Tetragonal InAl4Sb3As2 from first principles

This crystal was built from InGa4P3As2 (I-4m2; itself made from GaP by substitution) by replacing Ga by Al, then replacing P by Sb.

Method
Our DFT code relaxed the cell in r2SCAN, with our DFT code's soft PAW datasets, plane waves to 500 eV, Gaussian smearing of 0.1 eV. A copy was also relaxed with the hybrid HSE06 (our DFT code) and PBEsol (our DFT code).

Computing times, on virtual CPUs of a shared AMD EPYC server
Method | k-points | One run
r2SCAN (our DFT code) | 6×6×6 | 84 s on 1 CPU
r2SCAN (VASP) | 6×6×6 | not given
PBEsol (our DFT code) | 6×6×6 | 68 s on 1 CPU
MS1 (VASP) | 6×6×6 | not given
r2SCAN+D3(BJ) (VASP) | 6×6×6 | not given
DD-RSH-CAM (our DFT code) | 4×4×4 | 1.8 min on 2 CPUs
HSE06 (our DFT code) | 6×6×6 | 70 s on 8 CPUs
One run is the wall time to compute the 10-atom cell from scratch, at fixed geometry with those k-points, plus any analysis of its bands, orbitals and charges, which differs between methods. One run of DD-RSH-CAM (our DFT code) leaves out the run for its permittivity.

Spin-orbit coupling is left out of the properties listed below, though the crystal holds Sb.

Structure
data_InAl4Sb3As2
_symmetry_space_group_name_H-M 'I-4m2'
_symmetry_Int_Tables_number 119
_cell_length_a 4.29
_cell_length_b 4.29
_cell_length_c 30.264
_cell_angle_alpha 90
_cell_angle_beta 90
_cell_angle_gamma 90
loop_
_atom_site_label
_atom_site_fract_x
_atom_site_fract_y
_atom_site_fract_z
Sb1 0 0.5 0.1464
Sb2 0.5 0 0.25
Al1 0 0 0.4052
Al2 0 0 0.1982
As1 0.5 0 0.0515
In1 0 0 0

Stability
At 0 K, r2SCAN finds no imaginary vibration at the zone centre.

Properties
Property | Method and value
Band gap (eV) | r2SCAN gives 1.36, HSE06 gives 1.61, PBEsol gives 0.90
Formation energy (eV/atom) | r2SCAN gives −0.348, HSE06 gives −0.352, PBEsol gives −0.183
Volume per atom (Å³) | r2SCAN gives 27.84, HSE06 gives 27.79, PBEsol gives 27.60
Bulk modulus (GPa) | HSE06 gives 60, PBEsol gives 57

In r2SCAN the gap is direct; the valence edge is mainly Sb p and As p.